Computed properties of La2CCl2 (P-3m1)

La2CCl2 was modelled from Gd2CCl2 (P-3m1) by replacing Gd by La.

rVV10: plane-wave DFT (our DFT code), gave the structure
HSE06+D3(BJ): hybrid DFT (our DFT code), at the rVV10 geometry
r2SCAN+SOC: meta-GGA DFT (VASP), at the rVV10 geometry

Computing times, on virtual CPUs of a shared AMD EPYC server
Method | k-points | One run
rVV10 (our DFT code) | 7×7×3 | 15 s on 1 CPU
r2SCAN+D3(BJ) (VASP) | 7×7×3 | not given
r2SCAN+SOC (VASP) | 7×7×3 | not given
TASK (VASP) | 7×7×3 | not given
HISS (our DFT code) | 5×5×2 | 42 s on 1 CPU
HSE06+D3(BJ) (our DFT code) | 5×5×2 | 35 s on 1 CPU
One run is the wall time to compute the 5-atom cell from scratch, at fixed geometry with those k-points, plus any analysis of its bands, orbitals and charges, which differs between methods. Semilocal runs correct the energies, forces and stresses of HISS (our DFT code) and HSE06+D3(BJ) (our DFT code) for a coarse k-mesh, and a single run's time leaves them out.

A machine-learned potential finds that this structure, once disturbed, distorts and gains at least 6 meV per atom. The formation energy's elemental references include diamond-cubic C. The HSE06+D3(BJ) k-mesh is coarse, which can put its gap about 0.05 eV off. The geometry comes from the rVV10 functional, which tends to make lattice constants too large, by up to about 3%.

The crystal is trigonal (P-3m1). Its primitive cell in JSON:
{"lattice_angstrom": [[4.0386, 0.0, 0.0], [-2.0193, 3.4975, 0.0], [0.0, 0.0, 9.293]], "species": ["C", "Cl", "Cl", "La", "La"], "fractional": [[0.0, 0.0, 0.0], [0.3333, 0.6667, 0.6492], [0.6667, 0.3333, 0.3508], [0.3333, 0.6667, 0.1591], [0.6667, 0.3333, 0.8409]]}

At 0 K, rVV10 finds it unstable, with imaginary vibration at the zone centre (down to 101i cm⁻¹).

Property | Method and value
Band gap (eV) | rVV10 gives 0.44, HSE06+D3(BJ) gives 1.17, r2SCAN+SOC gives 0.70
Formation energy (eV/atom) | rVV10 gives −1.545
Volume per atom (Å³) | rVV10 gives 26.25
Bulk modulus (GPa) | rVV10 gives 37
Harmonic-mean electron mass (m_e) | rVV10 gives 0.538, HSE06+D3(BJ) gives 0.530, r2SCAN+SOC gives 0.586

In rVV10 the gap is direct; the valence edge is mainly C p and La d; the conduction edge is mainly La d.